Relaxed structures from a DFT study of Na on Hf's site in HfO2 (P42/nmc)

They can include metastable forms and reference structures, such as a clean host or a free molecule. Learned potentials proposed many of the starting structures, and made any amorphous part.

A periodic cell (Hf19NaO40, charge -3), relaxed in r2SCAN:
60
Lattice="3.5764 7.1528 -5.2019 3.5764 7.1528 5.2019 7.1528 -3.5764 -5.2019" pbc="T T T"
O 9.81 2.456 -8.142
O 8.159 4.534 -7.499
Hf 6.35 4.471 -6.457
Hf 9.91 4.511 -6.461
O 6.437 2.643 -5.581
O 9.656 2.716 -5.583
O 6.326 6.302 -5.473
O 9.751 6.306 -5.543
O 13.47 9.721 -5.509
O 8.047 8.12 -4.988
O 4.687 4.43 -4.873
O 11.396 8.067 -4.865
O 8.118 0.845 -4.841
O 7.985 4.514 -4.844
Hf 8.067 -1.01 -3.937
Hf 4.366 2.663 -3.875
Hf 8.051 2.679 -3.902
Hf 4.471 6.236 -3.886
Hf 11.606 6.256 -3.915
Hf 8.033 6.365 -3.933
Hf 11.624 9.831 -3.905
Hf 8.052 9.854 -3.888
O 6.214 2.618 -2.962
O 9.885 2.752 -2.964
O 6.304 -0.676 -2.936
O 9.798 6.042 -2.933
O 6.266 6.108 -2.915
O 6.254 9.984 -2.916
O 9.863 10.069 -2.944
O 2.612 2.682 -2.818
O 4.302 8.018 -2.509
O 8.219 8.075 -2.504
O 4.427 0.956 -2.333
O 4.422 4.391 -2.266
O 11.514 7.989 -2.298
O 8.097 11.708 -2.263
O 8.087 1.082 -2.222
O 8.012 4.292 -2.223
Hf 6.259 0.982 -1.352
Hf 9.841 4.376 -1.351
Hf 2.684 0.889 -1.303
Hf 2.591 4.466 -1.254
Hf 6.214 4.543 -1.346
Na 6.26 8.043 -1.306
Hf 9.761 8 -1.258
Hf 6.305 11.545 -1.344
O 2.62 2.633 -0.272
O 6.205 2.79 -0.308
O 9.926 6.206 -0.341
O 6.29 6.088 -0.097
O 6.236 9.998 -0.099
O 0.899 0.814 0.207
O 8.281 4.443 0.338
O 4.257 4.507 0.329
O 4.322 8.039 0.308
O 8.201 8.047 0.313
Hf 4.582 6.273 1.326
Hf 8.07 6.251 1.289
O 6.333 6.26 2.386
O 4.521 7.989 2.864

A periodic cell (Hf19NaO40, charge -1), relaxed in r2SCAN:
60
Lattice="3.5764 7.1528 -5.2019 3.5764 7.1528 5.2019 7.1528 -3.5764 -5.2019" pbc="T T T"
O 10.01 2.897 -8.035
O 8.053 4.518 -7.613
Hf 6.219 4.443 -6.586
Hf 9.637 4.561 -6.394
O 6.633 2.636 -5.818
O 9.62 2.712 -5.519
O 6.217 6.192 -5.454
O 9.85 6.406 -5.438
O 13.58 9.748 -5.444
O 8.068 0.835 -5.014
O 4.736 4.248 -4.975
O 7.913 8.015 -5.018
O 11.436 8.328 -5.041
O 8.092 4.584 -4.942
O 4.729 8.002 -4.53
Hf 7.984 2.712 -4.035
Hf 4.57 6.053 -4.01
Hf 11.59 6.556 -4.03
Hf 8.04 9.804 -4.014
Hf 8.094 -0.841 -3.917
Hf 4.277 2.575 -3.868
Hf 8.036 6.358 -3.846
Hf 11.776 9.963 -3.816
O 9.851 10.215 -3.206
O 6.185 2.49 -3.136
O 6.346 -1.048 -2.853
O 9.74 2.67 -2.925
O 6.279 9.939 -2.881
O 2.51 2.501 -2.818
O 9.891 6.072 -2.85
O 6.244 6.202 -2.821
O 8.387 8.113 -2.591
O 11.651 8.122 -2.489
O 4.416 0.808 -2.4
O 8.002 0.873 -2.406
O 4.379 4.403 -2.42
O 7.92 4.365 -2.373
O 8 11.741 -2.334
Hf 6.214 0.996 -1.419
Hf 9.713 4.355 -1.398
Hf 6.191 11.589 -1.41
Hf 6.171 4.636 -1.29
Hf 9.882 7.904 -1.27
Na 6.582 8.115 -1.344
Hf 2.654 0.855 -1.242
Hf 2.674 4.513 -1.237
O 4.5 8.015 -1.009
O 5.865 2.764 -0.56
O 2.681 2.696 -0.298
O 9.961 6.108 -0.284
O 6.147 10.082 -0.072
O 6.294 6.163 -0.023
O 8.12 4.407 0.159
O 4.283 4.57 0.237
O 8.293 8.033 0.231
O 4.336 8.09 0.467
Hf 8.033 6.234 1.265
Hf 4.546 6.207 1.439
O 6.316 6.218 2.417
O 4.435 7.711 3.089

A periodic cell (Hf19NaO40, charge -2, atomic moments summing to 0.9 μB), relaxed in r2SCAN:
60
Lattice="3.5764 7.1528 -5.2019 3.5764 7.1528 5.2019 7.1528 -3.5764 -5.2019" pbc="T T T"
O 9.966 2.609 -8.027
O 8.234 4.526 -7.578
Hf 6.364 4.475 -6.57
Hf 9.871 4.481 -6.351
O 6.614 2.641 -5.798
O 9.617 2.672 -5.544
O 9.851 6.35 -5.518
O 6.205 6.233 -5.409
O 13.505 9.743 -5.411
O 8.07 0.816 -4.961
O 4.693 4.26 -4.967
O 7.963 7.997 -5.016
O 11.334 8.262 -4.952
O 8.057 4.565 -4.925
O 4.551 7.972 -4.434
Hf 8.011 2.697 -4.018
Hf 11.545 6.428 -4.036
Hf 8.103 9.801 -4.013
Hf 4.562 5.988 -3.931
Hf 8.022 6.33 -3.861
Hf 8.135 -0.836 -3.766
Hf 4.271 2.571 -3.84
Hf 11.769 9.889 -3.814
O 6.212 2.443 -3.155
O 9.884 10.272 -3.16
O 6.242 -0.619 -2.964
O 9.788 2.701 -2.931
O 9.835 6.026 -2.864
O 6.403 10.04 -2.88
O 2.479 2.577 -2.785
O 6.259 6.15 -2.814
O 8.365 8.117 -2.576
O 4.379 0.977 -2.375
O 4.426 4.334 -2.371
O 11.565 8.081 -2.422
O 8.109 0.9 -2.311
O 7.903 4.292 -2.341
O 8.111 11.846 -2.265
O 4.414 8.319 -2.241
Hf 6.253 0.973 -1.451
Hf 9.696 4.331 -1.388
Hf 6.337 11.585 -1.373
Hf 2.717 0.856 -1.252
Na 6.408 8.107 -1.313
Hf 2.628 4.444 -1.244
Hf 6.183 4.609 -1.24
Hf 9.846 7.905 -1.24
O 5.881 2.753 -0.534
O 9.881 6.092 -0.297
O 2.637 2.629 -0.234
O 6.239 6.196 -0.051
O 6.136 10.051 -0.071
O 8.068 4.398 0.189
O 8.232 8.057 0.224
O 4.271 4.564 0.282
O 4.227 8.057 0.48
Hf 8.081 6.246 1.224
Hf 4.58 6.281 1.434
O 6.402 6.258 2.418
O 4.46 7.713 3.218

A periodic cell (Hf19NaO40, charge -1), relaxed in r2SCAN:
60
Lattice="3.5764 7.1528 -5.2019 3.5764 7.1528 5.2019 7.1528 -3.5764 -5.2019" pbc="T T T"
O 9.716 2.755 -8.078
O 8.085 4.832 -7.431
Hf 9.939 4.461 -6.623
Hf 6.306 4.46 -6.46
O 6.339 2.631 -5.598
O 6.23 6.334 -5.551
O 9.637 2.767 -5.491
O 9.749 6.157 -5.477
O 13.337 9.79 -5.433
O 4.558 4.486 -5.028
O 8.028 8.075 -5.021
O 8.087 0.871 -4.842
O 7.791 4.51 -4.807
O 11.253 7.973 -4.801
Hf 8.1 -0.994 -4
Hf 4.233 2.729 -4.028
Hf 11.537 6.09 -4.004
Hf 4.407 6.297 -3.953
Hf 8.066 9.862 -3.973
Hf 7.939 2.7 -3.878
Hf 7.96 6.331 -3.938
Hf 11.542 9.688 -3.909
Hf 4.577 -0.714 -3.749
O 6.059 2.8 -3.006
O 6.257 10.135 -2.991
O 9.857 10.2 -2.985
O 2.546 2.577 -2.903
O 9.797 2.742 -2.899
O 6.189 6.093 -2.88
O 9.723 6.158 -2.865
O 6.423 -0.679 -2.841
O 4.388 8.042 -2.627
O 8.175 8.215 -2.57
O 4.192 4.478 -2.486
O 8.092 11.83 -2.377
O 4.48 0.902 -2.348
O 11.499 8.154 -2.292
O 8 1.237 -2.155
O 7.968 4.279 -2.244
Hf 6.031 4.329 -1.596
Hf 2.622 0.912 -1.423
Hf 9.769 4.45 -1.371
Na 6.265 8.149 -1.39
Hf 6.298 11.647 -1.415
Hf 9.685 7.984 -1.295
Hf 6.247 0.841 -1.241
Hf 2.519 4.557 -1.248
O 2.705 2.705 -0.338
O 6.185 2.729 -0.33
O 9.833 6.243 -0.255
O 6.122 10.072 -0.179
O 7.111 5.368 -0.035
O 0.878 0.876 0.08
O 4.478 4.654 0.086
O 4.436 7.936 0.13
O 8.071 8.084 0.229
O 8.238 4.461 0.336
Hf 4.371 6.273 1.337
O 6.223 6.555 2.121
O 4.373 8.062 2.768

A periodic cell (Hf47NaO96, charge -3), relaxed in r2SCAN:
144
Lattice="0 -7.1528 10.4038 7.1528 -10.7293 0 7.1528 10.7293 0" pbc="T T T"
O 0.913 0.872 0.191
O 4.457 0.903 0.195
O 8.022 -6.277 0.312
O 4.477 -6.244 0.29
O 4.5 -2.663 0.3
O 8.07 -2.685 0.312
O 11.587 -2.696 0.311
O 8.08 0.899 0.307
O 11.595 0.905 0.304
O 4.48 4.454 0.305
O 8.048 4.496 0.289
O 8.034 8.066 0.292
Hf 8.049 -8.119 1.302
Hf 8.065 -4.494 1.329
Hf 11.608 -4.49 1.329
Hf 4.468 -4.445 1.309
Hf 8.067 -0.892 1.324
Hf 11.605 -0.892 1.309
Hf 0.898 -0.849 1.322
Hf 4.469 -0.834 1.306
Hf 4.465 2.627 1.325
Hf 8.056 2.704 1.298
Hf 11.618 2.7 1.306
Hf 8.052 6.284 1.307
O 6.252 -7.906 2.281
O 9.829 -7.903 2.277
O 2.682 -4.468 2.286
O 6.259 -4.465 2.293
O 9.838 -4.468 2.332
O 2.687 -1.03 2.272
O 6.27 -1.024 2.284
O 13.396 -1.028 2.276
O 9.84 -0.849 2.328
O 9.835 2.646 2.291
O 6.274 2.82 2.279
O 6.262 6.262 2.296
O 7.895 -9.838 2.696
O 4.62 0.902 2.7
O 4.437 -6.22 2.887
O 8.044 -6.191 2.937
O 0.89 -2.715 2.928
O 4.474 -2.733 2.927
O 8.084 -2.714 2.913
O 11.591 -2.726 2.91
O 8.015 0.888 2.893
O 11.659 0.901 2.891
O 4.478 4.513 2.933
O 8.082 4.513 2.883
Hf 6.3 -9.835 3.889
Hf 9.835 -6.375 3.895
Hf 6.24 -6.254 3.889
Hf 2.681 -6.167 3.926
Hf 6.273 -2.681 3.893
Hf 13.396 -2.679 3.896
Hf 2.685 -2.557 3.892
Na 2.68 0.896 3.891
Hf 6.219 0.89 3.889
Hf 9.836 0.888 3.921
Hf 6.284 4.47 3.892
Hf 9.839 -2.773 3.955
O 6.468 2.674 4.846
O 6.056 -11.615 4.852
O 6.101 -8.049 4.865
O 9.839 -4.591 4.946
O 6.257 -4.468 4.901
O 13.415 -4.469 4.901
O 2.684 -4.352 4.918
O 6.42 -0.891 4.871
O 9.844 -0.946 4.887
O 9.827 2.737 4.864
O 9.83 -7.942 5.13
O 2.691 -0.995 5.13
O 7.885 -13.356 5.519
O 4.322 -9.827 5.528
O 7.835 -9.846 5.529
O 7.887 -6.301 5.521
O 11.791 -6.313 5.519
O 4.418 -6.203 5.483
O 8.108 -2.737 5.519
O 11.564 -2.742 5.52
O 4.63 -2.635 5.517
O 4.686 0.907 5.529
O 8.2 0.886 5.527
O 8.106 4.535 5.482
Hf 8.051 2.708 6.447
Hf 8.112 -11.591 6.538
Hf 8.091 -8.085 6.505
Hf 11.55 -8.078 6.534
Hf 4.474 -8.019 6.462
Hf 8.049 -4.523 6.508
Hf 11.627 -4.526 6.502
Hf 0.886 -4.421 6.488
Hf 4.481 -4.423 6.49
Hf 4.429 -0.853 6.506
Hf 8.051 -0.913 6.478
Hf 11.624 -0.91 6.471
O 6.257 -11.639 7.486
O 2.687 -8.02 7.494
O 6.256 -8.037 7.494
O 2.682 -4.465 7.498
O 6.26 -4.466 7.51
O 9.841 -4.474 7.516
O 13.413 -4.475 7.51
O 6.263 -0.895 7.5
O 9.835 -0.921 7.511
O 6.266 2.696 7.475
O 9.854 -11.57 7.628
O 9.814 -8.098 7.627
O 0.89 -6.254 8.046
O 4.481 -6.247 8.049
O 8.07 -13.409 8.111
O 8.044 -9.852 8.123
O 4.469 -9.836 8.101
O 11.6 -6.268 8.102
O 8.064 -6.241 8.106
O 4.458 -2.696 8.11
O 8.043 -2.685 8.108
O 11.633 -2.689 8.11
O 4.471 0.913 8.12
O 8.054 0.901 8.098
Hf 6.265 -13.408 9.111
Hf 2.684 -9.82 9.096
Hf 6.239 -9.825 9.107
Hf 2.682 -6.267 9.051
Hf 6.25 -6.258 9.071
Hf 13.422 -6.271 9.062
Hf 6.259 -2.678 9.108
Hf 9.841 -2.656 9.088
Hf 6.278 0.897 9.094
Hf 9.833 -9.847 9.164
Hf 9.83 -6.251 9.154
Hf 2.691 -2.698 9.15
O 6.248 -15.224 10.094
O 6.265 -11.616 10.094
O 2.705 -8.039 10.09
O 6.284 -8.026 10.099
O 13.37 -8.038 10.088
O 2.666 -4.492 10.103
O 6.294 -4.481 10.095
O 9.83 -4.442 10.107
O 6.25 -0.885 10.1
O 9.844 -0.871 10.103
O 9.826 -11.653 10.172
O 9.84 -8.043 10.161

A periodic cell (Hf47NaO96, charge -1), relaxed in r2SCAN:
144
Lattice="0 -7.1528 10.4038 7.1528 -10.7293 0 7.1528 10.7293 0" pbc="T T T"
O 4.425 0.832 0.21
O 0.899 0.881 0.179
O 8.012 -6.307 0.263
O 4.455 -6.225 0.263
O 4.469 -2.679 0.294
O 8.069 -2.695 0.271
O 11.55 -2.67 0.288
O 8.058 0.914 0.322
O 11.476 0.933 0.304
O 4.455 4.441 0.305
O 7.951 4.468 0.269
O 7.937 8.083 0.288
Hf 11.594 -4.476 1.245
Hf 8.013 -8.109 1.304
Hf 4.511 -4.453 1.343
Hf 8.057 -4.512 1.251
Hf 8.067 -0.895 1.306
Hf 11.575 -0.86 1.268
Hf 0.864 -0.83 1.339
Hf 4.472 2.612 1.302
Hf 8.056 2.702 1.321
Hf 11.595 2.714 1.288
Hf 7.967 6.276 1.269
Hf 4.427 -0.865 1.392
O 9.81 -7.952 2.244
O 2.639 -4.355 2.233
O 6.209 -7.886 2.264
O 6.31 -4.451 2.296
O 9.826 -4.55 2.291
O 6.267 -1.056 2.284
O 13.344 -1.01 2.32
O 9.839 -0.808 2.315
O 9.832 2.703 2.337
O 6.276 2.773 2.288
O 6.186 6.195 2.291
O 2.631 -1.063 2.395
O 7.866 -9.852 2.679
O 4.607 0.861 2.71
O 0.774 -2.765 2.821
O 8.015 -6.261 2.911
O 4.428 -6.152 2.874
O 4.502 -2.791 2.9
O 11.547 -2.769 2.865
O 8.129 -2.719 2.851
O 8.027 0.866 2.907
O 11.659 0.898 2.897
O 4.487 4.412 2.942
O 8.1 4.53 2.871
Hf 2.585 -2.824 3.69
Hf 9.82 -6.4 3.795
Hf 6.324 -2.695 3.826
Hf 13.319 -2.732 3.828
Hf 6.289 -9.961 3.89
Hf 2.679 -6.341 3.933
Hf 6.225 -6.329 3.909
Hf 9.823 -2.91 3.933
Hf 9.833 0.771 3.92
Na 2.686 0.922 3.896
Hf 6.219 0.896 3.887
Hf 6.294 4.454 3.894
O 6.529 -0.886 4.848
O 6.65 2.66 4.816
O 6.575 6.296 4.847
O 6.212 -11.74 4.948
O 6.203 -8.181 4.866
O 2.904 -4.466 4.855
O 6.13 -4.473 4.885
O 9.871 -1.077 4.889
O 9.927 2.616 4.894
O 9.87 -4.685 4.955
O 3.702 -1.628 5.09
O 9.848 -7.855 5.15
O 8.091 -2.838 5.444
O 1.175 -2.52 5.428
O 4.406 -9.977 5.51
O 7.991 -9.94 5.458
O 4.515 -6.37 5.475
O 7.77 -6.312 5.542
O 11.984 -6.277 5.549
O 11.64 -2.848 5.455
O 4.712 1.001 5.528
O 8.288 4.515 5.527
O 4.768 -2.552 5.552
O 8.338 0.831 5.597
Hf 8.03 -8.149 6.444
Hf 4.464 -4.609 6.417
Hf 8.076 -1.018 6.398
Hf 4.463 -8.186 6.451
Hf 7.969 -4.571 6.54
Hf 0.923 -4.404 6.451
Hf 11.555 -1.051 6.456
Hf 8.084 2.653 6.473
Hf 7.906 -11.623 6.598
Hf 11.514 -8.009 6.567
Hf 11.566 -4.564 6.571
Hf 4.556 -0.668 6.73
O 9.778 -11.316 7.369
O 2.744 -4.166 7.419
O 6.221 -7.954 7.495
O 2.745 -7.878 7.521
O 9.776 -4.46 7.526
O 13.418 -4.394 7.464
O 6.186 -4.264 7.488
O 9.822 -0.871 7.52
O 6.426 -0.637 7.529
O 6.269 2.825 7.466
O 6.125 -11.639 7.557
O 9.74 -8.062 7.626
O 8.019 -13.291 8.083
O 7.918 -9.813 8.086
O 4.435 -9.728 8.108
O 11.558 -6.218 8.105
O 0.943 -6.055 8.056
O 7.985 -6.122 8.14
O 4.45 -6.038 8.058
O 11.564 -2.719 8.074
O 8.012 -2.619 8.073
O 4.479 0.985 8.135
O 4.473 -2.293 8.186
O 8.099 1.218 8.177
Hf 13.456 -6.25 9.008
Hf 6.214 -13.421 9.113
Hf 2.68 -9.816 9.14
Hf 9.747 -9.819 9.101
Hf 2.689 -6.324 9.11
Hf 6.194 -6.285 9.093
Hf 2.686 -2.738 9.094
Hf 6.239 -2.702 9.142
Hf 9.778 -2.648 9.09
Hf 6.329 0.947 9.133
Hf 6.18 -9.819 9.153
Hf 9.769 -6.225 9.177
O 6.189 -15.231 10.077
O 6.255 -11.624 10.128
O 9.786 -11.642 10.058
O 6.294 -8.033 10.117
O 9.778 -8.036 10.149
O 13.319 -7.965 10.114
O 2.7 -4.497 10.061
O 6.191 -4.503 10.103
O 9.773 -4.407 10.133
O 6.222 -0.862 10.114
O 9.733 -0.876 10.098
O 2.653 -8.06 10.193

A periodic cell (Hf47NaO96, charge -2, atomic moments summing to 0.9 μB), relaxed in r2SCAN:
144
Lattice="0 -7.1528 10.4038 7.1528 -10.7293 0 7.1528 10.7293 0" pbc="T T T"
O 4.375 0.843 0.174
O 4.439 -6.218 0.289
O 7.993 -6.221 0.292
O 8.091 -2.685 0.286
O 11.545 -2.709 0.319
O 4.39 -2.634 0.28
O 8.069 0.897 0.286
O 11.598 0.908 0.305
O 4.399 4.391 0.306
O 7.99 4.458 0.301
O 7.936 7.985 0.297
O 7.809 -9.842 0.555
Hf 11.617 -4.53 1.311
Hf 4.479 -4.428 1.304
Hf 8.076 -4.44 1.326
Hf 0.924 -0.997 1.345
Hf 4.517 -0.862 1.347
Hf 8.091 -0.897 1.298
Hf 11.61 -0.91 1.31
Hf 4.506 2.572 1.305
Hf 8.066 2.67 1.312
Hf 11.619 2.721 1.303
Hf 8.065 6.216 1.328
Hf 8.082 -7.966 1.359
O 6.238 -7.944 2.295
O 9.892 -7.904 2.292
O 6.274 -4.488 2.287
O 9.835 -4.489 2.33
O 2.689 -4.43 2.296
O 2.723 -1.036 2.283
O 6.312 -1.044 2.278
O 13.389 -0.958 2.309
O 9.829 -0.854 2.328
O 9.826 2.717 2.301
O 6.28 2.85 2.284
O 6.269 6.312 2.294
O 4.679 0.885 2.686
O 7.944 -9.821 2.795
O 8.054 -6.291 2.918
O 4.44 -6.206 2.882
O 4.509 -2.718 2.913
O 8.093 -2.746 2.897
O 11.588 -2.705 2.908
O 0.898 -2.642 2.92
O 8.02 0.925 2.874
O 11.604 0.916 2.884
O 4.502 4.574 2.936
O 8.082 4.57 2.935
Hf 6.201 -9.866 3.909
Hf 9.871 -6.379 3.881
Hf 6.239 -6.282 3.894
Hf 2.705 -6.185 3.945
Hf 6.299 -2.689 3.906
Hf 13.396 -2.691 3.889
Hf 2.713 -2.567 3.889
Na 2.761 0.894 3.902
Hf 6.252 0.897 3.919
Hf 9.819 0.872 3.94
Hf 6.28 4.477 3.916
Hf 9.845 -2.79 3.954
O 5.998 -8.073 4.843
O 6.02 -11.643 4.868
O 9.779 -4.612 4.943
O 6.253 -4.482 4.89
O 13.423 -4.465 4.912
O 2.679 -4.347 4.929
O 9.803 -0.962 4.89
O 6.445 -0.888 4.862
O 6.44 2.683 4.872
O 9.844 2.724 4.877
O 9.827 -7.937 5.131
O 2.683 -1.002 5.13
O 7.871 -13.356 5.515
O 4.313 -9.864 5.519
O 7.819 -9.845 5.482
O 7.82 -6.34 5.518
O 11.773 -6.308 5.51
O 4.406 -6.197 5.475
O 8.072 -2.751 5.512
O 11.525 -2.772 5.514
O 4.635 -2.632 5.507
O 4.68 0.893 5.519
O 8.177 0.893 5.529
O 8.1 4.522 5.583
Hf 4.462 -8.031 6.436
Hf 8.114 -11.59 6.515
Hf 8.128 -8.097 6.514
Hf 11.572 -8.085 6.521
Hf 8.042 -4.546 6.478
Hf 11.625 -4.541 6.52
Hf 0.869 -4.396 6.511
Hf 4.474 -4.417 6.479
Hf 4.413 -0.857 6.519
Hf 8.039 -0.928 6.478
Hf 11.61 -0.942 6.478
Hf 8.024 2.684 6.503
O 6.253 -11.619 7.482
O 6.258 -8.089 7.468
O 2.675 -8.011 7.506
O 2.68 -4.524 7.51
O 6.261 -4.492 7.506
O 9.824 -4.496 7.517
O 13.4 -4.48 7.519
O 6.251 -0.944 7.491
O 9.821 -0.928 7.516
O 6.243 2.68 7.5
O 9.835 -11.597 7.628
O 9.848 -8.124 7.624
O 4.502 -6.292 8.022
O 8.056 -13.429 8.102
O 4.436 -9.834 8.09
O 8.053 -9.849 8.094
O 8.069 -6.304 8.084
O 11.589 -6.263 8.101
O 4.431 -2.739 8.103
O 8.033 -2.701 8.114
O 11.62 -2.681 8.095
O 4.469 0.857 8.109
O 8.028 0.884 8.098
O 0.854 -6.277 8.261
Hf 6.231 -9.82 9.042
Hf 2.737 -6.289 9.024
Hf 6.263 -6.287 9.043
Hf 6.249 -13.386 9.109
Hf 2.662 -9.825 9.1
Hf 9.828 -6.248 9.148
Hf 6.242 -2.714 9.092
Hf 9.832 -2.657 9.084
Hf 6.258 0.863 9.109
Hf 9.846 -9.858 9.162
Hf 13.349 -6.267 9.157
Hf 2.671 -2.725 9.161
O 6.189 -15.168 10.097
O 6.204 -11.576 10.09
O 13.312 -8.084 10.1
O 2.458 -8.028 10.09
O 6.268 -8.045 10.09
O 2.517 -4.545 10.116
O 6.215 -4.532 10.097
O 9.821 -4.446 10.112
O 6.14 -0.942 10.089
O 9.778 -0.884 10.105
O 9.829 -11.669 10.163
O 9.836 -8.039 10.155

A periodic cell (Hf19NaO40, charge -3), relaxed in r2SCAN:
60
Lattice="3.5764 7.1528 -5.2019 3.5764 7.1528 5.2019 7.1528 -3.5764 -5.2019" pbc="T T T"
O 9.882 2.423 -8.139
O 8.221 4.477 -7.535
Hf 6.372 4.489 -6.502
Hf 9.934 4.494 -6.418
O 6.534 2.655 -5.681
O 9.6 2.682 -5.604
O 9.878 6.319 -5.553
O 13.48 9.771 -5.485
O 6.253 6.284 -5.422
O 8.041 8.005 -4.997
O 8.064 0.779 -4.91
O 8.028 4.544 -4.89
O 11.402 8.171 -4.923
O 4.68 4.408 -4.838
Hf 8.038 2.664 -3.986
Hf 11.57 6.348 -4.004
Hf 8.075 9.79 -3.982
Hf 4.516 6.268 -3.922
Hf 8.016 6.31 -3.859
Hf 8.13 -0.955 -3.81
Hf 4.316 2.677 -3.809
Hf 11.68 9.859 -3.837
O 6.24 2.52 -3.057
O 6.274 -0.672 -2.962
O 9.825 2.728 -2.971
O 9.845 10.179 -3.037
O 9.835 6.032 -2.925
O 6.254 6.131 -2.859
O 6.339 9.991 -2.877
O 2.522 2.669 -2.781
O 8.271 8.087 -2.526
O 4.332 8.049 -2.449
O 11.506 8.053 -2.353
O 8.103 0.949 -2.288
O 4.394 0.998 -2.334
O 7.975 4.339 -2.287
O 4.451 4.299 -2.227
O 8.101 11.835 -2.196
Hf 6.249 0.972 -1.412
Hf 9.804 4.369 -1.382
Hf 2.676 0.877 -1.262
Hf 2.618 4.439 -1.268
Hf 6.23 4.582 -1.259
Na 6.297 8.086 -1.282
Hf 6.312 11.582 -1.333
Hf 9.783 7.973 -1.238
O 6.03 2.752 -0.412
O 9.747 6.166 -0.35
O 2.716 2.632 -0.232
O 6.263 6.173 -0.071
O 6.198 10.03 -0.075
O 0.912 0.902 0.271
O 8.091 4.406 0.264
O 8.209 8.105 0.303
O 4.27 4.542 0.359
O 4.286 8.031 0.387
Hf 8.088 6.264 1.221
Hf 4.609 6.271 1.411
O 6.409 6.234 2.42
O 4.505 7.839 2.962

A periodic cell (Hf47NaO96, charge -3), relaxed in r2SCAN:
144
Lattice="0 -7.1528 10.4038 7.1528 -10.7293 0 7.1528 10.7293 0" pbc="T T T"
O 0.885 0.876 0.195
O 4.444 0.861 0.194
O 8.01 -6.299 0.318
O 4.468 -6.241 0.294
O 4.493 -2.671 0.299
O 8.074 -2.704 0.324
O 11.559 -2.702 0.323
O 8.079 0.902 0.315
O 11.554 0.896 0.317
O 4.474 4.437 0.319
O 8.012 4.486 0.293
O 7.994 8.055 0.296
Hf 8.057 -8.127 1.323
Hf 4.474 -4.454 1.312
Hf 8.062 -4.505 1.332
Hf 11.617 -4.505 1.338
Hf 0.912 -0.855 1.321
Hf 4.484 -0.857 1.329
Hf 8.074 -0.898 1.32
Hf 11.605 -0.9 1.322
Hf 4.475 2.595 1.305
Hf 8.061 2.697 1.314
Hf 11.621 2.698 1.31
Hf 8.059 6.275 1.316
O 6.254 -7.94 2.287
O 9.845 -7.91 2.281
O 2.691 -4.485 2.29
O 6.257 -4.479 2.302
O 9.834 -4.483 2.337
O 2.694 -1.034 2.279
O 6.281 -1.042 2.288
O 13.404 -1.038 2.271
O 9.837 -0.87 2.339
O 9.839 2.639 2.299
O 6.268 2.822 2.278
O 6.271 6.271 2.301
O 7.912 -9.851 2.706
O 4.635 0.888 2.702
O 4.444 -6.24 2.888
O 8.04 -6.221 2.942
O 0.907 -2.72 2.929
O 4.477 -2.723 2.931
O 8.082 -2.738 2.921
O 11.593 -2.736 2.92
O 8.017 0.884 2.894
O 11.658 0.88 2.897
O 4.484 4.542 2.944
O 8.087 4.507 2.888
Hf 6.304 -9.841 3.886
Hf 9.841 -6.374 3.881
Hf 6.238 -6.262 3.905
Hf 2.689 -6.166 3.931
Hf 6.278 -2.683 3.904
Hf 13.408 -2.679 3.891
Hf 2.692 -2.546 3.905
Na 2.695 0.911 3.891
Hf 6.232 0.892 3.898
Hf 9.838 0.878 3.933
Hf 6.287 4.472 3.897
Hf 9.838 -2.788 3.959
O 6.495 2.676 4.841
O 6.049 -11.621 4.85
O 6.061 -8.063 4.859
O 6.233 -4.471 4.903
O 13.44 -4.464 4.905
O 2.687 -4.343 4.921
O 9.832 -0.963 4.892
O 6.44 -0.891 4.87
O 9.832 2.735 4.868
O 9.836 -4.611 4.959
O 9.837 -7.923 5.143
O 2.69 -0.978 5.136
O 7.896 -13.345 5.521
O 4.297 -9.842 5.542
O 7.825 -9.839 5.536
O 7.853 -6.312 5.532
O 11.828 -6.319 5.532
O 4.41 -6.2 5.486
O 8.097 -2.755 5.524
O 11.561 -2.759 5.523
O 4.625 -2.621 5.524
O 4.699 0.909 5.533
O 8.21 0.881 5.536
O 8.118 4.537 5.486
Hf 8.05 2.709 6.444
Hf 8.115 -11.582 6.54
Hf 8.1 -8.084 6.523
Hf 11.551 -8.077 6.547
Hf 4.467 -8.024 6.454
Hf 8.049 -4.534 6.519
Hf 11.63 -4.534 6.512
Hf 0.887 -4.411 6.484
Hf 4.483 -4.413 6.491
Hf 8.053 -0.92 6.48
Hf 11.628 -0.922 6.471
Hf 4.425 -0.845 6.522
O 6.261 -11.663 7.489
O 2.682 -8.052 7.502
O 6.254 -8.058 7.493
O 2.68 -4.49 7.499
O 6.257 -4.494 7.513
O 9.843 -4.503 7.527
O 13.419 -4.49 7.515
O 9.84 -0.953 7.515
O 6.26 -0.934 7.5
O 6.27 2.667 7.479
O 9.849 -11.591 7.64
O 9.822 -8.129 7.638
O 0.888 -6.28 8.047
O 4.471 -6.277 8.049
O 8.07 -13.438 8.116
O 4.472 -9.864 8.107
O 8.043 -9.871 8.132
O 8.067 -6.272 8.112
O 11.6 -6.292 8.11
O 4.452 -2.726 8.12
O 8.042 -2.72 8.115
O 11.636 -2.717 8.111
O 4.471 0.881 8.127
O 8.049 0.852 8.104
Hf 2.68 -6.284 9.05
Hf 6.266 -13.423 9.117
Hf 2.683 -9.828 9.087
Hf 6.241 -9.839 9.111
Hf 6.244 -6.276 9.062
Hf 13.429 -6.276 9.066
Hf 6.258 -2.69 9.118
Hf 9.843 -2.657 9.085
Hf 6.279 0.891 9.104
Hf 9.837 -9.862 9.179
Hf 9.832 -6.252 9.175
Hf 2.689 -2.717 9.154
O 6.209 -15.234 10.095
O 6.266 -11.628 10.101
O 2.649 -8.057 10.096
O 6.296 -8.041 10.099
O 13.343 -8.041 10.088
O 2.674 -4.513 10.109
O 6.253 -4.507 10.095
O 9.82 -4.436 10.117
O 6.214 -0.896 10.104
O 9.818 -0.876 10.11
O 9.818 -11.677 10.18
O 9.815 -8.055 10.169
